Relaxed structures from a DFT study of Ge on B's site in BN (P63/mmc)

They can include metastable forms and reference structures, such as a clean host or a free molecule. Learned potentials proposed many of the starting structures, and made any amorphous part.

A periodic cell (B99GeN100, atomic moments summing to 0.7 μB), relaxed in r2SCAN+rVV10:
200
Lattice="12.5026 0 0 6.2513 10.8276 0 0 0 13.0573" pbc="T T T"
Ge 12.534 1.453 0.86
N 11.113 0.642 1.61
N 9.996 2.892 1.645
N 6.25 5.054 1.637
B 7.498 5.774 1.649
N 1.38 0.647 1.742
N 6.25 0.72 1.683
N 8.709 0.717 1.738
B 5.018 1.447 1.707
B 7.483 1.447 1.693
B 9.944 1.434 1.677
N 2.504 2.891 1.704
N 5.004 2.89 1.673
N 7.497 2.891 1.655
N 12.501 3.044 1.706
B 3.753 3.612 1.684
B 6.25 3.613 1.651
B 8.747 3.612 1.651
B 11.231 3.665 1.716
B 13.771 3.667 1.749
N 3.754 5.056 1.68
N 8.746 5.056 1.659
B 5.003 5.774 1.658
B 9.989 5.79 1.699
B 12.501 5.794 1.749
B 15.013 5.79 1.721
N 5 7.215 1.667
N 7.501 7.215 1.662
N 10.003 7.221 1.683
N 12.501 7.229 1.7
N 15 7.221 1.699
B 6.25 7.937 1.662
B 8.757 7.925 1.697
B 11.252 7.942 1.691
B 13.75 7.942 1.699
B 16.246 7.925 1.708
N 6.25 9.379 1.661
N 11.259 9.38 1.69
N 13.744 9.381 1.693
B 7.538 10.062 1.733
B 10.016 10.098 1.739
B 12.501 10.105 1.689
B 14.986 10.098 1.729
B 17.464 10.063 1.689
N 3.792 0.716 1.766
B 2.557 1.433 1.756
N 11.235 5.094 1.758
N 13.767 5.095 1.78
N 8.777 9.351 1.752
N 16.225 9.352 1.751
B 1.248 0.723 4.904
B 3.75 0.722 4.923
B 6.251 0.722 4.925
B 8.752 0.722 4.913
B 11.254 0.723 4.9
N 2.501 1.444 4.916
N 5.001 1.444 4.926
N 7.501 1.444 4.919
N 10.002 1.444 4.904
N 12.502 1.444 4.909
B 2.5 2.887 4.918
B 5.001 2.888 4.921
B 7.502 2.888 4.914
B 10.002 2.887 4.907
B 12.502 2.885 4.905
N 3.751 3.609 4.921
N 6.251 3.609 4.916
N 8.751 3.609 4.911
N 11.252 3.609 4.91
N 13.753 3.609 4.916
B 3.751 5.053 4.922
B 6.251 5.053 4.915
B 8.752 5.053 4.915
B 11.252 5.052 4.92
B 13.753 5.052 4.924
N 5.001 5.774 4.918
N 7.501 5.774 4.915
N 10.002 5.775 4.923
N 12.502 5.775 4.928
N 15.003 5.774 4.929
B 5.001 7.218 4.917
B 7.501 7.218 4.917
B 10.002 7.218 4.926
B 12.503 7.218 4.93
B 15.003 7.218 4.927
N 6.251 7.94 4.913
N 8.751 7.94 4.923
N 11.252 7.94 4.929
N 13.753 7.94 4.929
N 16.253 7.94 4.923
B 6.251 9.384 4.909
B 8.751 9.384 4.921
B 11.252 9.384 4.928
B 13.753 9.384 4.926
B 16.254 9.384 4.915
N 7.501 10.105 4.912
N 10.002 10.106 4.927
N 12.502 10.106 4.928
N 15.003 10.106 4.921
N 17.504 10.105 4.906
N 1.248 0.72 8.094
N 3.748 0.721 8.14
N 8.749 0.72 8.131
N 11.249 0.72 8.088
B 2.498 1.442 8.116
B 7.499 1.442 8.148
B 9.999 1.442 8.108
B 12.5 1.442 8.087
N 2.498 2.886 8.123
N 9.999 2.886 8.119
N 12.499 2.886 8.093
B 3.748 3.607 8.145
B 8.749 3.608 8.142
B 11.249 3.608 8.113
B 13.75 3.608 8.113
N 11.248 5.051 8.137
N 13.749 5.051 8.137
B 12.499 5.773 8.143
B 6.248 7.939 8.142
B 16.25 7.938 8.147
N 6.249 9.382 8.119
N 8.749 9.382 8.139
N 16.251 9.382 8.131
B 7.499 10.104 8.114
B 9.999 10.104 8.145
B 15 10.104 8.138
B 17.501 10.104 8.108
N 6.249 0.72 8.159
B 4.998 1.442 8.152
N 4.998 2.886 8.156
N 7.499 2.886 8.153
B 6.248 3.607 8.159
N 3.748 5.051 8.155
N 6.248 5.051 8.162
N 8.748 5.051 8.155
B 4.997 5.773 8.158
B 7.498 5.773 8.159
B 9.998 5.773 8.15
B 15 5.773 8.15
N 4.998 7.216 8.152
N 7.498 7.217 8.155
N 9.999 7.217 8.161
N 12.499 7.217 8.161
N 15 7.216 8.158
B 8.748 7.939 8.151
B 11.249 7.939 8.161
B 13.75 7.938 8.159
N 11.25 9.382 8.162
N 13.75 9.382 8.158
B 12.5 10.104 8.16
N 12.501 1.443 11.046
B 1.253 0.72 11.187
B 11.248 0.72 11.178
B 12.502 2.892 11.184
N 2.498 1.443 11.29
N 10.003 1.443 11.28
B 2.501 2.888 11.319
B 10.001 2.888 11.312
N 11.253 3.608 11.285
N 13.751 3.608 11.288
B 6.251 9.383 11.314
N 7.501 10.108 11.288
N 17.503 10.107 11.281
B 3.75 0.722 11.379
B 6.251 0.722 11.436
B 8.752 0.722 11.371
N 4.999 1.443 11.424
N 7.503 1.444 11.419
B 5 2.887 11.419
B 7.502 2.887 11.415
N 3.749 3.608 11.397
N 6.251 3.609 11.432
N 8.753 3.609 11.391
B 3.75 5.053 11.42
B 6.251 5.053 11.433
B 8.752 5.053 11.417
B 11.253 5.053 11.376
B 13.752 5.053 11.377
N 5 5.775 11.434
N 7.502 5.775 11.433
N 10.003 5.774 11.423
N 12.502 5.773 11.405
N 15.002 5.774 11.425
B 5.001 7.219 11.418
B 7.502 7.219 11.419
B 10.002 7.219 11.438
B 12.503 7.218 11.439
B 15.003 7.219 11.437
N 6.251 7.942 11.394
N 8.751 7.942 11.425
N 11.252 7.94 11.447
N 13.753 7.94 11.446
N 16.253 7.942 11.422
B 8.752 9.385 11.379
B 11.252 9.384 11.44
B 13.753 9.384 11.437
B 16.253 9.385 11.372
N 10.001 10.107 11.407
N 12.502 10.106 11.445
N 15.004 10.107 11.4

A periodic cell (B47GeN48, charge +1), relaxed in HSE06:
96
Lattice="3.7508 -6.4965 6.5286 -7.5016 0 6.5286 -5.001 -8.662 0" pbc="T T T"
Ge -4.998 -7.219 0.747
N -3.574 -8.042 1.308
B -3.703 -9.449 1.524
N -2.495 -5.775 1.546
B -3.725 -4.994 1.543
N 0.002 -1.449 1.545
B -1.289 -0.774 1.542
B -1.241 -5.053 1.638
B 0.004 -2.894 1.639
N -3.745 -3.584 1.735
N -1.247 -3.611 1.677
B -2.497 -2.89 1.737
N -2.519 -1.462 1.735
B -3.759 -12.266 4.877
N -5 -11.549 4.88
N -2.501 -11.548 4.873
B -7.497 -10.109 4.898
B -5.001 -10.103 4.878
B -2.503 -10.094 4.862
N -8.749 -9.385 4.893
N -6.249 -9.384 4.885
N -3.75 -9.382 4.867
N -1.25 -9.383 4.878
B -8.74 -7.946 4.871
B -6.247 -7.941 4.879
B -3.752 -7.938 4.88
B -1.255 -7.938 4.886
N -7.499 -7.22 4.869
N -5 -7.218 4.874
N -2.501 -7.219 4.888
N -0.001 -7.219 4.887
B -7.498 -5.777 4.875
B -5 -5.776 4.89
B -2.503 -5.776 4.897
B -0.012 -5.779 4.877
N -6.251 -5.053 4.884
N -3.751 -5.054 4.901
N -1.251 -5.054 4.892
N 1.249 -5.053 4.88
B -6.248 -3.612 4.89
B -3.748 -3.613 4.905
B -1.252 -3.611 4.895
N -4.999 -2.888 4.9
N -2.499 -2.888 4.909
B -4.991 -1.451 4.887
N -2.674 -14.531 7.833
N -1.255 -12.075 7.838
B -3.831 -13.721 8.053
N -3.756 -12.269 8.056
B -2.535 -11.477 8.052
B -9.922 -7.227 8.052
N -6.253 -12.271 8.201
B -7.498 -11.554 8.216
B -5.006 -11.546 8.156
N -9.97 -10.141 8.213
N -7.488 -10.114 8.214
N -5.002 -10.104 8.19
N -2.52 -10.064 8.226
B -8.728 -9.397 8.211
B -6.245 -9.384 8.206
B -3.768 -9.362 8.223
N -8.705 -7.951 8.209
N -6.236 -7.942 8.214
N -3.758 -7.928 8.235
B -7.473 -7.219 8.211
B -5 -7.211 8.219
N -7.497 -5.776 8.19
N -5.006 -5.771 8.222
N -0.046 -5.779 8.233
B -6.253 -5.052 8.203
B -3.757 -5.058 8.223
B -1.278 -5.048 8.235
N -6.248 -3.612 8.196
N -3.743 -3.622 8.235
B -4.988 -2.911 8.22
B -1.255 -9.368 8.257
N -1.262 -7.934 8.273
B -2.51 -7.214 8.252
B -0.016 -7.222 8.259
N -2.516 -5.775 8.251
N -6.25 -13.716 11.408
B -6.244 -12.267 11.404
N -7.502 -11.548 11.404
N -5 -11.55 11.401
B -7.503 -10.096 11.395
B -5.002 -10.106 11.405
N -6.252 -9.383 11.403
N -3.751 -9.384 11.414
B -6.261 -7.944 11.401
B -3.751 -7.949 11.415
N -5.002 -7.218 11.412
N -2.499 -7.219 11.419
B -7.462 -14.46 11.478
B -8.753 -12.225 11.472
B -5.042 -5.797 11.477
N -8.752 -13.714 11.74

A periodic cell (B47GeN48, net moment 1 μB), relaxed in HSE06:
96
Lattice="3.7508 -6.4965 6.5286 -7.5016 0 6.5286 -5.001 -8.662 0" pbc="T T T"
Ge -4.969 -7.212 0.923
N -6.396 -8.019 1.617
B -3.702 -9.438 1.714
N -3.603 -8.027 1.729
B -2.43 -7.235 1.739
N -2.496 -5.777 1.703
N -5.006 -5.612 1.703
B -1.247 -5.054 1.672
N -1.248 -3.611 1.686
B 0.002 -2.89 1.652
N 0.004 -1.448 1.661
B -1.286 -0.762 1.692
B -3.734 -5 1.751
N -3.746 -3.575 1.789
B -2.499 -2.887 1.753
N -2.526 -1.464 1.759
B -3.751 -12.272 4.815
N -2.499 -11.551 4.793
N 1.252 -5.054 4.787
N -4.998 -11.551 4.884
B -7.5 -10.106 4.918
B -5 -10.106 4.903
B -2.5 -10.106 4.866
N -8.752 -9.383 4.898
N -6.25 -9.384 4.917
N -3.749 -9.386 4.904
N -1.25 -9.385 4.89
B -8.752 -7.941 4.867
B -6.25 -7.94 4.913
B -3.752 -7.94 4.915
B -1.251 -7.941 4.907
N -7.503 -7.218 4.9
N -5.001 -7.219 4.925
N -2.499 -7.219 4.923
N 0.001 -7.219 4.888
B -7.502 -5.775 4.897
B -5.001 -5.776 4.92
B -2.5 -5.775 4.926
B 0 -5.776 4.865
N -6.252 -5.052 4.914
N -3.75 -5.053 4.93
N -1.248 -5.053 4.911
B -6.252 -3.609 4.905
B -3.751 -3.609 4.929
B -1.249 -3.61 4.91
N -5.002 -2.886 4.918
N -2.499 -2.887 4.93
B -5.001 -1.443 4.877
N -6.254 -12.272 8.134
B -7.497 -11.555 8.13
B -6.244 -9.385 8.149
N -6.236 -7.942 8.143
N -3.759 -7.926 8.144
B -5.001 -7.21 8.12
N -5.009 -5.772 8.1
N -2.517 -5.776 8.121
B -6.255 -5.052 8.128
B -3.758 -5.058 8.106
N -6.249 -3.613 8.145
N -3.742 -3.622 8.114
B -3.815 -13.723 8.195
N -3.758 -12.267 8.166
B -5.004 -11.547 8.152
B -2.526 -11.488 8.236
N -9.964 -10.148 8.238
N -7.487 -10.115 8.156
N -5.002 -10.103 8.155
B -8.727 -9.399 8.22
B -3.767 -9.36 8.19
N -1.265 -7.932 8.221
B -7.472 -7.219 8.187
B -2.51 -7.213 8.159
B -0.019 -7.22 8.249
N -7.498 -5.776 8.162
N -0.05 -5.778 8.233
B -1.279 -5.052 8.162
B -4.987 -2.913 8.161
N -2.524 -10.06 8.267
B -1.258 -9.366 8.274
N -8.697 -7.953 8.26
N -8.753 -13.716 11.103
B -7.5 -14.438 11.237
B -8.752 -12.269 11.232
B -5.005 -5.777 11.225
N -6.254 -13.716 11.325
B -6.252 -12.271 11.344
N -7.503 -11.551 11.32
B -3.752 -7.941 11.347
N -5.001 -7.218 11.316
N -2.501 -7.216 11.329
N -5.003 -11.55 11.405
B -7.503 -10.106 11.39
B -5.002 -10.106 11.411
N -6.252 -9.384 11.414
N -3.752 -9.382 11.411
B -6.253 -7.941 11.387

A periodic cell (B47GeN48, charge -1), relaxed in HSE06:
96
Lattice="3.7508 -6.4965 6.5286 -7.5016 0 6.5286 -5.001 -8.662 0" pbc="T T T"
Ge -4.98 -7.211 0.866
B -1.258 -5.057 1.679
N -1.25 -3.61 1.682
B -2.503 -2.886 1.743
B -0.001 -2.88 1.661
N 0.003 -1.444 1.732
B -3.707 -9.409 1.803
N -6.364 -7.999 1.847
B -2.458 -7.245 1.824
N -2.499 -5.778 1.763
B -3.756 -5.017 1.84
N -3.748 -3.579 1.788
N -2.524 -1.461 1.763
B -1.283 -0.735 1.802
N -3.631 -8.011 1.896
N -5.007 -5.647 1.894
N 1.256 -5.055 4.749
B -3.747 -12.274 4.795
N -2.496 -11.555 4.763
N -4.996 -11.553 4.887
B -7.502 -10.104 4.921
B -4.999 -10.107 4.913
B -2.499 -10.113 4.86
N -8.754 -9.382 4.891
N -6.25 -9.385 4.933
N -3.748 -9.389 4.919
N -1.249 -9.387 4.882
B -8.758 -7.938 4.86
B -6.251 -7.939 4.916
B -3.752 -7.941 4.915
B -1.249 -7.942 4.903
N -7.507 -7.217 4.916
N -5.001 -7.219 4.945
N -2.497 -7.219 4.932
N 0.003 -7.218 4.875
B -7.504 -5.775 4.909
B -5.001 -5.778 4.92
B -2.498 -5.776 4.93
B 0.007 -5.775 4.851
N -6.254 -5.051 4.93
N -3.748 -5.052 4.938
N -1.244 -5.054 4.911
B -6.253 -3.608 4.906
B -3.751 -3.609 4.93
B -1.247 -3.61 4.911
N -5.003 -2.883 4.912
N -2.499 -2.887 4.932
B -5.006 -1.438 4.859
N -5.01 -5.772 8.046
N -6.25 -12.273 8.111
B -7.495 -11.555 8.092
N -7.487 -10.114 8.128
N -5 -10.105 8.146
B -6.243 -9.387 8.124
N -6.238 -7.943 8.113
N -3.758 -7.928 8.105
B -5.001 -7.211 8.076
B -2.507 -7.215 8.11
N -7.501 -5.776 8.144
N -2.513 -5.777 8.056
B -3.757 -5.057 8.056
B -1.27 -5.055 8.13
B -6.258 -5.05 8.094
N -6.251 -3.61 8.123
N -3.742 -3.619 8.055
B -4.988 -2.905 8.133
N -3.754 -12.269 8.248
B -4.993 -11.554 8.165
N -9.968 -10.143 8.241
B -8.732 -9.395 8.214
B -3.76 -9.365 8.176
N -1.263 -7.934 8.182
B -7.481 -7.221 8.169
B -0.014 -7.22 8.239
N -0.044 -5.779 8.238
B -3.789 -13.734 8.31
B -2.503 -11.506 8.342
N -2.521 -10.065 8.283
B -1.257 -9.371 8.265
N -8.703 -7.952 8.268
N -8.753 -13.716 10.926
B -7.515 -14.429 11.179
B -8.752 -12.287 11.178
B -4.99 -5.769 11.161
N -6.258 -13.715 11.293
B -6.256 -12.273 11.324
N -7.505 -11.553 11.283
B -3.751 -7.937 11.317
N -5 -7.215 11.273
N -2.503 -7.213 11.286
N -5.006 -11.549 11.409
B -7.504 -10.111 11.373
B -5.003 -10.106 11.407
N -6.252 -9.384 11.401
N -3.753 -9.381 11.405
B -6.248 -7.938 11.367

A periodic cell (B47GeN48, charge +1), relaxed in DD-RSH-CAM:
96
Lattice="3.7508 -6.4965 6.5286 -7.5016 0 6.5286 -5.001 -8.662 0" pbc="T T T"
Ge -5.002 -7.218 0.766
N -3.58 -8.039 1.339
B -3.699 -9.448 1.533
B -2.419 -7.232 1.531
N -2.497 -5.778 1.548
B -3.724 -4.99 1.547
N 0.004 -1.446 1.55
B -1.291 -0.776 1.547
B -1.243 -5.054 1.63
B 0.004 -2.893 1.632
N -3.743 -3.58 1.703
N -1.246 -3.612 1.661
B -2.497 -2.89 1.706
N -2.522 -1.465 1.705
B -3.758 -12.267 4.896
N -4.999 -11.55 4.88
N -2.499 -11.549 4.899
B -7.497 -10.109 4.889
B -5.002 -10.104 4.877
B -2.503 -10.095 4.876
N -8.75 -9.385 4.887
N -6.25 -9.384 4.88
N -3.75 -9.383 4.869
N -1.251 -9.382 4.878
B -8.74 -7.946 4.882
B -6.249 -7.941 4.876
B -3.752 -7.939 4.876
B -1.255 -7.938 4.882
N -7.5 -7.218 4.872
N -5 -7.219 4.876
N -2.501 -7.218 4.881
N -0.002 -7.218 4.885
B -7.498 -5.775 4.877
B -4.999 -5.777 4.883
B -2.503 -5.775 4.886
B -0.011 -5.778 4.886
N -6.25 -5.054 4.88
N -3.75 -5.054 4.889
N -1.251 -5.053 4.884
N 1.25 -5.053 4.904
B -6.25 -3.613 4.886
B -3.749 -3.612 4.892
B -1.252 -3.61 4.888
N -5 -2.889 4.887
N -2.499 -2.889 4.892
B -4.991 -1.452 4.89
N -2.67 -14.531 7.87
N -1.254 -12.079 7.872
B -3.829 -13.72 8.065
N -3.759 -12.266 8.07
B -2.535 -11.478 8.063
N -6.255 -12.273 8.2
B -7.498 -11.553 8.208
B -5.01 -11.544 8.158
N -9.97 -10.146 8.198
N -7.49 -10.113 8.208
N -5.001 -10.102 8.191
N -2.522 -10.065 8.208
B -8.729 -9.397 8.194
B -6.246 -9.385 8.202
B -3.767 -9.358 8.214
B -1.257 -9.368 8.226
N -8.701 -7.949 8.192
N -6.235 -7.942 8.212
N -3.757 -7.925 8.231
N -1.26 -7.935 8.249
B -7.469 -7.218 8.202
B -4.999 -7.21 8.215
B -2.508 -7.215 8.236
B -0.018 -7.221 8.229
N -7.497 -5.775 8.188
N -5.006 -5.771 8.221
N -2.517 -5.777 8.242
N -0.046 -5.776 8.216
B -6.253 -5.052 8.198
B -3.757 -5.059 8.217
B -1.28 -5.051 8.222
N -6.249 -3.613 8.193
N -3.742 -3.624 8.227
B -4.986 -2.915 8.209
N -6.25 -13.716 11.43
B -6.244 -12.268 11.423
N -7.502 -11.548 11.428
N -5.002 -11.55 11.405
B -7.503 -10.096 11.407
B -5.002 -10.106 11.408
N -6.252 -9.383 11.402
N -3.751 -9.383 11.412
B -6.261 -7.944 11.411
B -3.751 -7.949 11.43
N -5.002 -7.218 11.435
N -2.499 -7.219 11.438
B -7.461 -14.46 11.497
B -8.752 -12.226 11.494
B -5.041 -5.797 11.498
N -8.751 -13.714 11.772

A periodic cell (B47GeN48, net moment 1 μB), relaxed in DD-RSH-CAM:
96
Lattice="3.7508 -6.4965 6.5286 -7.5016 0 6.5286 -5.001 -8.662 0" pbc="T T T"
Ge -4.976 -7.214 0.962
B -3.701 -9.437 1.715
N -6.395 -8.018 1.653
N -3.602 -8.027 1.738
B -2.429 -7.236 1.733
N -2.496 -5.776 1.697
N -5.006 -5.612 1.719
B -1.247 -5.055 1.669
B -3.735 -4.998 1.743
N -1.248 -3.611 1.68
B -2.499 -2.887 1.732
B 0.003 -2.891 1.654
N -2.526 -1.465 1.738
N 0.004 -1.448 1.667
B -1.288 -0.762 1.7
N -3.745 -3.575 1.761
B -3.751 -12.271 4.822
N -2.499 -11.551 4.804
N 1.252 -5.054 4.8
N -4.999 -11.55 4.881
B -7.501 -10.106 4.907
B -5 -10.106 4.896
B -2.5 -10.106 4.864
N -8.752 -9.383 4.888
N -6.25 -9.384 4.909
N -3.749 -9.386 4.897
N -1.25 -9.385 4.879
B -8.752 -7.941 4.866
B -6.25 -7.94 4.904
B -3.752 -7.94 4.905
B -1.251 -7.94 4.895
N -7.503 -7.218 4.895
N -5.001 -7.219 4.92
N -2.499 -7.219 4.912
N 0.001 -7.219 4.879
B -7.502 -5.775 4.892
B -5.001 -5.777 4.911
B -2.5 -5.775 4.914
B 0 -5.776 4.864
N -6.252 -5.052 4.908
N -3.75 -5.053 4.92
N -1.248 -5.053 4.902
B -6.252 -3.61 4.897
B -3.751 -3.609 4.917
B -1.249 -3.61 4.901
N -5.002 -2.886 4.905
N -2.499 -2.887 4.917
B -5.001 -1.444 4.871
N -6.254 -12.272 8.146
B -7.497 -11.555 8.14
B -5.001 -7.21 8.133
N -5.008 -5.772 8.12
N -2.517 -5.776 8.136
B -6.254 -5.052 8.141
B -3.758 -5.058 8.124
N -3.742 -3.623 8.129
B -3.816 -13.725 8.208
N -3.758 -12.267 8.177
B -5.004 -11.547 8.159
B -2.525 -11.487 8.239
N -9.965 -10.148 8.228
N -7.487 -10.115 8.159
N -5.003 -10.103 8.16
B -8.727 -9.399 8.21
B -6.244 -9.385 8.154
B -3.767 -9.359 8.188
N -8.697 -7.952 8.243
N -6.236 -7.942 8.15
N -3.759 -7.926 8.153
N -1.265 -7.932 8.211
B -7.472 -7.219 8.185
B -2.511 -7.213 8.164
B -0.019 -7.221 8.235
N -7.497 -5.776 8.167
N -0.051 -5.778 8.226
B -1.279 -5.052 8.168
N -6.248 -3.614 8.155
B -4.986 -2.913 8.167
N -2.524 -10.06 8.25
B -1.258 -9.365 8.253
N -8.753 -13.716 11.132
B -8.752 -12.269 11.246
B -5.005 -5.777 11.242
B -7.5 -14.439 11.251
N -6.254 -13.715 11.334
B -6.251 -12.271 11.349
N -7.503 -11.551 11.329
N -5.001 -7.217 11.327
N -2.501 -7.217 11.336
N -5.003 -11.55 11.401
B -7.502 -10.106 11.385
B -5.002 -10.106 11.404
N -6.252 -9.384 11.403
N -3.752 -9.383 11.405
B -6.252 -7.941 11.384
B -3.751 -7.941 11.351

A periodic cell (B47GeN48, charge -1), relaxed in DD-RSH-CAM:
96
Lattice="3.7508 -6.4965 6.5286 -7.5016 0 6.5286 -5.001 -8.662 0" pbc="T T T"
Ge -4.982 -7.212 0.888
B -1.258 -5.057 1.684
N -1.25 -3.61 1.687
B -2.504 -2.885 1.741
B 0 -2.88 1.668
N 0.003 -1.444 1.736
B -3.704 -9.411 1.799
N -6.37 -8.003 1.847
B -2.454 -7.246 1.818
N -2.5 -5.778 1.765
B -3.757 -5.013 1.835
N -3.748 -3.578 1.782
N -2.525 -1.462 1.758
B -1.286 -0.736 1.8
N -3.625 -8.014 1.891
N -5.007 -5.64 1.89
B -3.746 -12.274 4.797
N -2.497 -11.554 4.765
B 0.007 -5.775 4.848
N 1.256 -5.054 4.753
N -4.997 -11.553 4.884
B -7.501 -10.104 4.915
B -4.999 -10.107 4.907
B -2.499 -10.112 4.853
N -8.754 -9.382 4.885
N -6.25 -9.385 4.927
N -3.748 -9.389 4.911
N -1.249 -9.386 4.872
B -8.757 -7.938 4.855
B -6.25 -7.939 4.911
B -3.753 -7.941 4.909
B -1.25 -7.941 4.894
N -7.506 -7.217 4.91
N -5.001 -7.219 4.942
N -2.497 -7.219 4.925
N 0.003 -7.218 4.868
B -7.504 -5.775 4.903
B -5.002 -5.778 4.917
B -2.499 -5.776 4.926
N -6.254 -5.051 4.924
N -3.749 -5.052 4.934
N -1.245 -5.053 4.906
B -6.253 -3.608 4.9
B -3.751 -3.609 4.926
B -1.247 -3.61 4.908
N -5.003 -2.884 4.907
N -2.498 -2.887 4.927
B -5.005 -1.439 4.855
N -6.25 -12.274 8.118
B -7.495 -11.556 8.1
N -7.486 -10.115 8.131
N -4.999 -10.105 8.148
B -6.242 -9.387 8.127
N -6.237 -7.943 8.117
N -3.758 -7.927 8.111
B -5.001 -7.21 8.085
B -2.507 -7.214 8.118
N -7.501 -5.776 8.15
N -5.01 -5.772 8.058
N -2.514 -5.777 8.068
B -3.757 -5.057 8.071
B -1.271 -5.055 8.137
B -6.258 -5.05 8.104
N -6.25 -3.61 8.131
N -3.742 -3.62 8.067
B -4.987 -2.906 8.139
B -4.993 -11.554 8.169
N -9.967 -10.144 8.238
B -8.731 -9.396 8.21
B -3.76 -9.364 8.176
N -1.264 -7.933 8.185
B -7.479 -7.221 8.169
B -0.015 -7.22 8.238
N -0.046 -5.779 8.237
B -3.792 -13.736 8.309
N -3.754 -12.27 8.251
B -2.504 -11.503 8.338
N -2.522 -10.063 8.276
B -1.257 -9.37 8.261
N -8.701 -7.953 8.261
N -8.753 -13.716 10.947
B -7.515 -14.429 11.192
B -8.752 -12.287 11.19
B -4.99 -5.769 11.176
N -6.257 -13.715 11.294
B -6.256 -12.273 11.324
N -7.505 -11.552 11.284
B -3.751 -7.937 11.318
N -5 -7.216 11.275
N -2.503 -7.214 11.288
N -5.006 -11.549 11.403
B -7.504 -10.11 11.366
B -5.003 -10.105 11.399
N -6.252 -9.384 11.392
N -3.753 -9.381 11.399
B -6.248 -7.938 11.361
